Relaxed structures: La6As2SeS3

One point defect at a time was put into La6As2SeS3: S vacancy (site 1 of 2); S-on-As antisite. The perfect cell has 36 atoms. Its lattice was held, and the atoms relaxed.

La6As2SeS3 (C2/m), relaxed in r2SCAN:
{"group": "C2/m", "cell": {"a": 18.561, "b": 4.269, "c": 8.526, "beta": 103.0}, "sites": [["As", "4i", 0.1658, 0.5, 0.3315], ["La", "4i", 0.0008, 0.5, 0.7407], ["La", "4i", 0.1663, 0, 0.585], ["La", "4i", 0.1697, 0, 0.0831], ["S", "2c", 0, 0, 0.5], ["S", "4i", 0.1663, 0.5, 0.8342], ["Se", "2a", 0, 0, 0]]}

La6As2SeS3 (C2/m), relaxed in PBEsol:
{"group": "C2/m", "cell": {"a": 18.299, "b": 4.208, "c": 8.403, "beta": 103.04}, "sites": [["As", "4i", 0.1657, 0.5, 0.3316], ["La", "4i", 0.0015, 0.5, 0.7412], ["La", "4i", 0.1658, 0, 0.5863], ["La", "4i", 0.1696, 0, 0.0812], ["S", "2c", 0, 0, 0.5], ["S", "4i", 0.1665, 0.5, 0.834], ["Se", "2a", 0, 0, 0]]}

A neutral S vacancy (site 1 of 2) in La6As2SeS3 (C2/m), 36-atom cell, relaxed in r2SCAN:
{"group": "P-1", "cell": {"a": 9.535, "b": 11.275, "c": 11.275, "alpha": 110.79, "beta": 95.08, "gamma": 114.83}, "sites": [["As", "2i", 0.3318, 0.1102, 0.7777], ["As", "2i", 0.3318, 0.4429, 0.1123], ["As", "2i", 0.3319, 0.7755, 0.4452], ["La", "2i", 0.0818, 0.863, 0.5236], ["La", "2i", 0.0831, 0.1978, 0.8578], ["La", "2i", 0.0834, 0.5314, 0.1918], ["La", "2i", 0.2531, 0.587, 0.5895], ["La", "2i", 0.2541, 0.247, 0.249], ["La", "2i", 0.2586, 0.9182, 0.9193], ["La", "2i", 0.4134, 0.3027, 0.6397], ["La", "2i", 0.4144, 0.6378, 0.9708], ["La", "2i", 0.4153, 0.9723, 0.3054], ["S", "2i", 0.1661, 0.0556, 0.388], ["S", "2i", 0.1663, 0.3896, 0.7216], ["S", "2i", 0.1664, 0.7228, 0.0548], ["S", "2i", 0.4992, 0.1664, 0.1666], ["Se", "1a", 0, 0, 0], ["Se", "2i", 0.0019, 0.3338, 0.3334]]}

A neutral S vacancy (site 1 of 2) in La6As2SeS3 (C2/m), 36-atom cell, relaxed in PBEsol:
{"group": "P-1", "cell": {"a": 9.398, "b": 11.116, "c": 11.116, "alpha": 110.79, "beta": 95.06, "gamma": 114.86}, "sites": [["As", "2i", 0.3319, 0.1105, 0.7776], ["As", "2i", 0.332, 0.4429, 0.1125], ["As", "2i", 0.3321, 0.7756, 0.4454], ["La", "2i", 0.08, 0.8624, 0.523], ["La", "2i", 0.0811, 0.1973, 0.8572], ["La", "2i", 0.0814, 0.5307, 0.191], ["La", "2i", 0.2525, 0.5868, 0.5905], ["La", "2i", 0.2532, 0.2456, 0.2488], ["La", "2i", 0.2584, 0.9174, 0.9199], ["La", "2i", 0.4124, 0.3025, 0.6392], ["La", "2i", 0.4129, 0.6378, 0.9698], ["La", "2i", 0.4138, 0.9722, 0.3042], ["S", "2i", 0.1665, 0.0559, 0.3884], ["S", "2i", 0.1666, 0.7227, 0.055], ["S", "2i", 0.1668, 0.3895, 0.7217], ["S", "2i", 0.4991, 0.1665, 0.1667], ["Se", "1a", 0, 0, 0], ["Se", "2i", 0.0021, 0.334, 0.3337]]}

A neutral S-on-As antisite in La6As2SeS3 (C2/m), 36-atom cell, relaxed in r2SCAN:
36
Lattice="-1.9174 4.2686 8.3073 -9.2806 6.403 0.0013 -9.2806 -6.403 0.0013" pbc="T T T"
La -6.29 -2.135 0.69
La -15.573 -0.004 0.684
La -6.283 2.14 0.694
S -12.689 -0.016 1.365
S -3.401 2.151 1.39
S -12.685 4.269 1.378
La -9.791 -4.266 2.164
La -9.8 -0.005 2.157
La -9.793 4.269 2.158
As -6.838 0 2.757
As -16.11 2.125 2.762
As -6.832 4.278 2.765
La -13.16 -2.117 3.459
La -3.875 0.005 3.451
La -13.157 2.114 3.451
S -10.245 -2.133 4.158
S -10.244 2.132 4.153
S -10.217 6.403 4.168
La -7.322 2.136 4.861
La -16.601 4.266 4.862
La -7.291 6.402 4.873
S -13.642 0 5.55
As -13.637 4.252 5.547
As -4.359 2.152 5.56
La -10.708 0.001 6.14
La -10.68 4.263 6.156
La -10.682 8.543 6.157
S -7.817 0 6.919
S -17.068 2.13 6.927
S -7.789 4.273 6.932
La -14.191 2.118 7.608
La -4.913 4.289 7.617
La -14.197 6.398 7.613
Se -11.208 -2.125 8.306
Se -11.206 2.125 8.302
Se -11.201 6.402 8.307

A neutral S-on-As antisite in La6As2SeS3 (C2/m), 36-atom cell, relaxed in PBEsol:
36
Lattice="-1.8924 4.2084 8.187 -9.1496 6.3126 0.0036 -9.1496 -6.3126 0.0036" pbc="T T T"
Se -9.158 -6.305 0.003
La -6.199 -2.104 0.666
La -15.351 -0.004 0.662
La -6.193 2.109 0.671
S -12.514 -0.019 1.345
S -3.359 2.123 1.377
S -12.511 4.209 1.362
La -9.664 -4.206 2.132
La -9.671 -0.005 2.122
La -9.666 4.209 2.125
As -6.741 0 2.72
As -15.884 2.095 2.725
As -6.738 4.216 2.726
La -12.966 -2.08 3.408
La -3.809 0.006 3.391
La -12.962 2.077 3.397
S -10.101 -2.103 4.1
S -10.099 2.102 4.095
S -10.07 6.313 4.111
La -7.231 2.106 4.803
La -16.379 4.206 4.805
La -7.191 6.312 4.817
S -13.451 0 5.47
As -4.299 2.121 5.48
As -13.446 4.193 5.468
La -10.558 0.001 6.058
La -10.52 4.204 6.073
La -10.522 8.422 6.075
S -7.708 0 6.818
S -16.825 2.101 6.83
S -7.677 4.212 6.832
La -13.992 2.08 7.508
La -4.846 4.236 7.517
La -14.002 6.308 7.52
Se -11.048 2.096 8.186
Se -11.046 6.311 8.189
